AgAlPCl (R3m)

AgAlPCl was modelled from AuAlPBr (R3m; itself made from MgS by substitution) by replacing Br by Cl, then replacing Au by Ag.

We optimised the atoms and lattice with plane-wave PBE+D3(BJ) in VASP, keeping the symmetry. We then ran r2SCAN+D3(BJ) (GPAW) on the result.

Computing times, on virtual CPUs of a shared server
Method | k-points | One run
PBE+D3(BJ) (VASP) | 11×11×11 | not given
r2SCAN+D3(BJ) (GPAW) | 11×11×11 | 16 min on 2 CPUs
One run is the wall time to compute the 4-atom cell from scratch, at fixed geometry with those k-points, plus any analysis of its bands, orbitals and charges, which differs between methods.

A machine-learned potential finds that this structure, once disturbed, distorts and gains at least 104 meV per atom. The formation energy's elemental references include orthorhombic P.

The crystal is trigonal (R3m). Its primitive cell in JSON:
{"lattice_angstrom": [[-3.6931, 0.0, 0.0], [1.8465, -3.1983, 0.0], [1.8465, 1.0661, 6.4169]], "species": ["Al", "P", "Cl", "Ag"], "fractional": [[0.9615, 0.9808, 0.9423], [0.5264, 0.2632, 0.7895], [0.4823, 0.7412, 0.2235], [0.0298, 0.5149, 0.5447]]}

Al has 3 Cl at 2.79 and 3 P at 2.35 Å; Ag has 3 Cl at 2.97 and 3 P at 2.65 Å.

Band gap (eV): PBE+D3(BJ) gives 0.07, r2SCAN+D3(BJ) gives 0.44
Formation energy (eV/atom): PBE+D3(BJ) gives −0.414
Volume per atom (Å³): PBE+D3(BJ) gives 18.95
Harmonic-mean electron mass (m_e): r2SCAN+D3(BJ) gives 0.233
Highest TO phonon at Γ (cm⁻¹): PBE+D3(BJ) gives 402

At 0 K, PBE+D3(BJ) finds it unstable, with imaginary vibration at the zone centre (down to 84i cm⁻¹).